Relaxed structures: Hf2In2C

In Hf2In2C, every In atom was replaced by Mg, Al, Ga or Pb. Each began in the structure of Hf2In2C, and the atoms and the lattice relaxed within its symmetry.

Hf2In2C (R-3m), relaxed in PBEsol (our DFT code):
{"group": "R-3m", "cell": {"a": 3.3, "c": 30.202}, "sites": [["C", "3a", 0, 0, 0], ["Hf", "6c", 0, 0, 0.2935], ["In", "6c", 0, 0, 0.4539]]}

Hf2In2C (R-3m), relaxed in LDA (VASP):
{"group": "R-3m", "cell": {"a": 3.274, "c": 29.921}, "sites": [["C", "3a", 0, 0, 0], ["Hf", "6c", 0, 0, 0.2934], ["In", "6c", 0, 0, 0.4539]]}

Hf2In2C (R-3m), relaxed in rMS-RPBEl (VASP):
{"group": "R-3m", "cell": {"a": 3.323, "c": 30.421}, "sites": [["C", "3a", 0, 0, 0], ["Hf", "6c", 0, 0, 0.2937], ["In", "6c", 0, 0, 0.4539]]}

Hf2Mg2C (R-3m), unstable to distortion according to a learned potential, relaxed in LDA (VASP):
{"group": "R-3m", "cell": {"a": 3.226, "c": 31.494}, "sites": [["C", "3a", 0, 0, 0], ["Hf", "6c", 0, 0, 0.2947], ["Mg", "6c", 0, 0, 0.4529]]}

Hf2Mg2C (R-3m), unstable to distortion according to a learned potential, relaxed in rMS-RPBEl (VASP):
{"group": "R-3m", "cell": {"a": 3.277, "c": 32.192}, "sites": [["C", "3a", 0, 0, 0], ["Hf", "6c", 0, 0, 0.2953], ["Mg", "6c", 0, 0, 0.4527]]}

Hf2Mg2C (R-3m), unstable to distortion according to a learned potential, relaxed in r2SCAN (our DFT code):
{"group": "R-3m", "cell": {"a": 3.27, "c": 32.013}, "sites": [["C", "3a", 0, 0, 0], ["Hf", "6c", 0, 0, 0.2948], ["Mg", "6c", 0, 0, 0.4529]]}

Hf2Mg2C (R-3m), unstable to distortion according to a learned potential, relaxed in HSE06 (our DFT code):
{"group": "R-3m", "cell": {"a": 3.277, "c": 32.03}, "sites": [["C", "3a", 0, 0, 0], ["Hf", "6c", 0, 0, 0.295], ["Mg", "6c", 0, 0, 0.4529]]}

Hf2Al2C (R-3m), unstable to distortion according to a learned potential, relaxed in LDA (VASP):
{"group": "R-3m", "cell": {"a": 3.192, "c": 29.003}, "sites": [["Al", "6c", 0, 0, 0.4557], ["C", "3a", 0, 0, 0], ["Hf", "6c", 0, 0, 0.2905]]}

Hf2Al2C (R-3m), unstable to distortion according to a learned potential, relaxed in rMS-RPBEl (VASP):
{"group": "R-3m", "cell": {"a": 3.238, "c": 29.364}, "sites": [["Al", "6c", 0, 0, 0.4559], ["C", "3a", 0, 0, 0], ["Hf", "6c", 0, 0, 0.2908]]}

Hf2Al2C (R-3m), unstable to distortion according to a learned potential, relaxed in r2SCAN (our DFT code):
{"group": "R-3m", "cell": {"a": 3.243, "c": 29.212}, "sites": [["Al", "6c", 0, 0, 0.4559], ["C", "3a", 0, 0, 0], ["Hf", "6c", 0, 0, 0.2905]]}

Hf2Al2C (R-3m), unstable to distortion according to a learned potential, relaxed in HSE06 (our DFT code):
{"group": "R-3m", "cell": {"a": 3.252, "c": 29.165}, "sites": [["Al", "6c", 0, 0, 0.4561], ["C", "3a", 0, 0, 0], ["Hf", "6c", 0, 0, 0.2907]]}

Hf2Ga2C (R-3m), relaxed in LDA (VASP):
{"group": "R-3m", "cell": {"a": 3.207, "c": 27.898}, "sites": [["C", "3a", 0, 0, 0], ["Ga", "6c", 0, 0, 0.4567], ["Hf", "6c", 0, 0, 0.2893]]}

Hf2Ga2C (R-3m), relaxed in rMS-RPBEl (VASP):
{"group": "R-3m", "cell": {"a": 3.254, "c": 28.414}, "sites": [["C", "3a", 0, 0, 0], ["Ga", "6c", 0, 0, 0.4568], ["Hf", "6c", 0, 0, 0.2897]]}

Hf2Ga2C (R-3m), relaxed in r2SCAN (our DFT code):
{"group": "R-3m", "cell": {"a": 3.261, "c": 28.22}, "sites": [["C", "3a", 0, 0, 0], ["Ga", "6c", 0, 0, 0.4568], ["Hf", "6c", 0, 0, 0.2894]]}

Hf2Ga2C (R-3m), relaxed in HSE06 (our DFT code):
{"group": "R-3m", "cell": {"a": 3.265, "c": 28.374}, "sites": [["C", "3a", 0, 0, 0], ["Ga", "6c", 0, 0, 0.4568], ["Hf", "6c", 0, 0, 0.2898]]}

Hf2Pb2C (R-3m), relaxed in LDA (VASP):
{"group": "R-3m", "cell": {"a": 3.292, "c": 31.811}, "sites": [["C", "3a", 0, 0, 0], ["Hf", "6c", 0, 0, 0.2954], ["Pb", "6c", 0, 0, 0.4501]]}

Hf2Pb2C (R-3m), relaxed in rMS-RPBEl (VASP):
{"group": "R-3m", "cell": {"a": 3.334, "c": 32.826}, "sites": [["C", "3a", 0, 0, 0], ["Hf", "6c", 0, 0, 0.2962], ["Pb", "6c", 0, 0, 0.4494]]}

Hf2Pb2C (R-3m), relaxed in r2SCAN (our DFT code):
{"group": "R-3m", "cell": {"a": 3.338, "c": 33.187}, "sites": [["C", "3a", 0, 0, 0], ["Hf", "6c", 0, 0, 0.2966], ["Pb", "6c", 0, 0, 0.4486]]}

Hf2Pb2C (R-3m), relaxed in HSE06 (our DFT code):
{"group": "R-3m", "cell": {"a": 3.329, "c": 33.771}, "sites": [["C", "3a", 0, 0, 0], ["Hf", "6c", 0, 0, 0.2972], ["Pb", "6c", 0, 0, 0.4481]]}

Hf2Mg2C (R-3m), held on the lattice of Hf2In2C, relaxed in PBEsol (our DFT code):
{"group": "R-3m", "cell": {"a": 3.3, "c": 30.202}, "sites": [["C", "3a", 0, 0, 0], ["Hf", "6c", 0, 0, 0.2939], ["Mg", "6c", 0, 0, 0.4535]]}

Hf2Mg2C (R-3m), held on the lattice of Hf2In2C, relaxed in LDA (VASP):
{"group": "R-3m", "cell": {"a": 3.274, "c": 29.921}, "sites": [["C", "3a", 0, 0, 0], ["Hf", "6c", 0, 0, 0.2938], ["Mg", "6c", 0, 0, 0.4535]]}

Hf2Mg2C (R-3m), held on the lattice of Hf2In2C, relaxed in rMS-RPBEl (VASP):
{"group": "R-3m", "cell": {"a": 3.323, "c": 30.42}, "sites": [["C", "3a", 0, 0, 0], ["Hf", "6c", 0, 0, 0.2942], ["Mg", "6c", 0, 0, 0.4534]]}

Hf2Mg2C (R-3m), held on the lattice of Hf2In2C, relaxed in r2SCAN (our DFT code):
{"group": "R-3m", "cell": {"a": 3.33, "c": 30.354}, "sites": [["C", "3a", 0, 0, 0], ["Hf", "6c", 0, 0, 0.2939], ["Mg", "6c", 0, 0, 0.4535]]}

Hf2Mg2C (R-3m), held on the lattice of Hf2In2C, relaxed in HSE06 (our DFT code):
{"group": "R-3m", "cell": {"a": 3.333, "c": 30.398}, "sites": [["C", "3a", 0, 0, 0], ["Hf", "6c", 0, 0, 0.294], ["Mg", "6c", 0, 0, 0.4536]]}
